Relaxed structures: Na2SnF6

In Na2SnF6, a fraction x of the F atoms was replaced by Cl. Every composition used one cell of 9 atoms with 6 of these sites, and the atoms and the lattice relaxed.

Na2SnCl4F2 (C2/m), unstable to distortion according to a learned potential, relaxed in PBEsol:
{"group": "C2/m", "cell": {"a": 5.874, "b": 11.911, "c": 5.622, "beta": 102.23}, "sites": [["Cl", "8j", 0.1702, 0.146, 0.2924], ["F", "4i", 0.21, 0.5, 0.2298], ["Na", "4g", 0, 0.3624, 0], ["Sn", "2c", 0, 0, 0.5]]}

Na2SnCl4F2 (C2/m), unstable to distortion according to a learned potential, relaxed in r2SCAN+D3(BJ)-ATM:
{"group": "C2/m", "cell": {"a": 5.792, "b": 11.751, "c": 5.63, "beta": 102.23}, "sites": [["Cl", "8j", 0.1727, 0.1468, 0.2904], ["F", "4i", 0.2084, 0.5, 0.2314], ["Na", "4g", 0, 0.3611, 0], ["Sn", "2c", 0, 0, 0.5]]}

Na2SnCl4F2 (C2/m), unstable to distortion according to a learned potential, relaxed in HSE06:
{"group": "C2/m", "cell": {"a": 5.892, "b": 12.232, "c": 5.65, "beta": 102.13}, "sites": [["Cl", "8j", 0.1719, 0.142, 0.2963], ["F", "4i", 0.2148, 0.5, 0.2298], ["Na", "4g", 0, 0.3675, 0], ["Sn", "2c", 0, 0, 0.5]]}

Na2SnCl5F (Cm), unstable to distortion according to a learned potential, relaxed in PBEsol:
{"group": "Cm", "cell": {"a": 6.178, "b": 12.027, "c": 5.726, "beta": 94.63}, "sites": [["Cl", "2a", 0.3235, 0, 0.7316], ["Cl", "4b", 0.1311, 0.1425, 0.2391], ["Cl", "4b", 0.3152, 0.35, 0.6947], ["F", "2a", 0.2155, 0.5, 0.2557], ["Na", "4b", 0.0437, 0.3557, 0.076], ["Sn", "2a", 0.4809, 0.5, 0.4931]]}

Na2SnCl5F (Cm), unstable to distortion according to a learned potential, relaxed in r2SCAN+D3(BJ)-ATM:
{"group": "Cm", "cell": {"a": 6.14, "b": 11.804, "c": 5.735, "beta": 94.8}, "sites": [["Cl", "2a", 0.1767, 0.5, 0.2654], ["Cl", "4b", 0.1833, 0.1523, 0.3015], ["Cl", "4b", 0.3658, 0.3554, 0.7571], ["F", "2a", 0.286, 0, 0.7428], ["Na", "4b", 0.4594, 0.1446, 0.9337], ["Sn", "2a", 0.0204, 0, 0.5071]]}

Na2SnCl5F (Cm), unstable to distortion according to a learned potential, relaxed in HSE06:
{"group": "Cm", "cell": {"a": 6.236, "b": 12.155, "c": 5.785, "beta": 94.48}, "sites": [["Cl", "2a", 0.3145, 0, 0.7322], ["Cl", "4b", 0.1318, 0.1418, 0.2421], ["Cl", "4b", 0.3144, 0.3536, 0.6912], ["F", "2a", 0.2207, 0.5, 0.2544], ["Na", "4b", 0.0458, 0.3568, 0.0784], ["Sn", "2a", 0.4807, 0.5, 0.49]]}

Na2SnCl6 (P-31m), relaxed in r2SCAN:
{"group": "P-31m", "cell": {"a": 6.628, "c": 5.959}, "sites": [["Cl", "6k", 0, 0.3065, 0.2682], ["Na", "2c", "1/3", "2/3", 0], ["Sn", "1b", 0, 0, 0.5]]}

Na2SnCl6 (P-31m), relaxed in PBEsol:
{"group": "P-31m", "cell": {"a": 6.645, "c": 5.923}, "sites": [["Cl", "6k", 0, 0.3062, 0.2684], ["Na", "2c", "1/3", "2/3", 0], ["Sn", "1b", 0, 0, 0.5]]}

Na2SnCl6 (P-31m), relaxed in r2SCAN+D3(BJ)-ATM:
{"group": "P-31m", "cell": {"a": 6.57, "c": 5.934}, "sites": [["Cl", "6k", 0, 0.3089, 0.2681], ["Na", "2c", "1/3", "2/3", 0], ["Sn", "1b", 0, 0, 0.5]]}

Na2SnCl6 (P-31m), relaxed in HSE06:
{"group": "P-31m", "cell": {"a": 6.711, "c": 5.973}, "sites": [["Cl", "6k", 0, 0.3019, 0.2691], ["Na", "2c", "1/3", "2/3", 0], ["Sn", "1b", 0, 0, 0.5]]}
